Relaxed structures: MoCo5Pt6

Hydrostatic pressure was applied to MoCo5Pt6. The atoms and the lattice relaxed at each pressure.

MoCo5Pt6 (Immm), at 2 GPa, spin-polarized, relaxed in PBEsol (VASP):
{"group": "Immm", "cell": {"a": 3.755, "b": 7.418, "c": 11.294}, "sites": [["Co", "2d", 0, 0.5, 0], ["Co", "4i", 0, 0, 0.3336], ["Co", "4j", 0, 0.5, 0.3376], ["Mo", "2a", 0, 0, 0], ["Pt", "4h", 0, 0.2452, 0.5], ["Pt", "8l", 0, 0.2527, 0.1681]]}

MoCo5Pt6 (Immm), at 4 GPa, spin-polarized, relaxed in PBEsol (VASP):
{"group": "Immm", "cell": {"a": 3.748, "b": 7.395, "c": 11.268}, "sites": [["Co", "2d", 0, 0.5, 0], ["Co", "4i", 0, 0, 0.3334], ["Co", "4j", 0, 0.5, 0.3376], ["Mo", "2a", 0, 0, 0], ["Pt", "4h", 0, 0.245, 0.5], ["Pt", "8l", 0, 0.2529, 0.1681]]}

MoCo5Pt6 (Immm), at 6 GPa, spin-polarized, relaxed in PBEsol (VASP):
{"group": "Immm", "cell": {"a": 3.74, "b": 7.374, "c": 11.243}, "sites": [["Co", "2d", 0, 0.5, 0], ["Co", "4i", 0, 0, 0.3333], ["Co", "4j", 0, 0.5, 0.3376], ["Mo", "2a", 0, 0, 0], ["Pt", "4h", 0, 0.2447, 0.5], ["Pt", "8l", 0, 0.253, 0.1681]]}
